Relaxed structures: Ru2Co3Cu5

Biaxial strain was applied to Ru2Co3Cu5 in the (10-10) plane. Positive strain is tensile. Indices refer to the conventional cell of the ordered crystal (P-6m2). The atoms and the rest of the lattice relaxed, so that the only stress is the imposed one.

Ru2Co3Cu5 (P-6m2), -1% biaxial strain in the (10-10) plane, spin-polarized, relaxed in PBE (GPAW):
{"group": "Amm2", "cell": {"a": 20.495, "b": 2.578, "c": 4.549}, "sites": [["Co", "2a", 0, 0, 0.3344], ["Co", "4c", 0.1989, 0, 0.3353], ["Cu", "2b", 0.5, 0, 0.6647], ["Cu", "4c", 0.2988, 0, 0.6641], ["Cu", "4c", 0.3996, 0, 0.3357], ["Ru", "4c", 0.1004, 0, 0.6654]]}

Ru2Co3Cu5 (P-6m2), +1% biaxial strain in the (10-10) plane, spin-polarized, relaxed in PBE (GPAW):
{"group": "Amm2", "cell": {"a": 20.909, "b": 2.631, "c": 4.474}, "sites": [["Co", "2a", 0, 0, 0.6681], ["Co", "4c", 0.1974, 0, 0.6688], ["Cu", "2b", 0.5, 0, 0.3315], ["Cu", "4c", 0.2976, 0, 0.3301], ["Cu", "4c", 0.399, 0, 0.669], ["Ru", "4c", 0.0997, 0, 0.3323]]}

Ru2Co3Cu5 (P-6m2), +2% biaxial strain in the (10-10) plane, spin-polarized, relaxed in PBE (GPAW):
{"group": "Amm2", "cell": {"a": 21.116, "b": 2.657, "c": 4.44}, "sites": [["Co", "2a", 0, 0, 0.6698], ["Co", "4c", 0.1966, 0, 0.6708], ["Cu", "2b", 0.5, 0, 0.3298], ["Cu", "4c", 0.2968, 0, 0.3267], ["Cu", "4c", 0.3987, 0, 0.6712], ["Ru", "4c", 0.0992, 0, 0.3315]]}

Ru2Co3Cu5 (P-6m2), +2% biaxial strain in the (10-10) plane, other dimensions held, spin-polarized, relaxed in PBE (GPAW):
{"group": "Amm2", "cell": {"a": 21.116, "b": 2.657, "c": 4.511}, "sites": [["Co", "2a", 0, 0, 0.6683], ["Co", "4c", 0.1961, 0, 0.6689], ["Cu", "2b", 0.5, 0, 0.3315], ["Cu", "4c", 0.2966, 0, 0.3298], ["Cu", "4c", 0.3986, 0, 0.669], ["Ru", "4c", 0.099, 0, 0.3324]]}
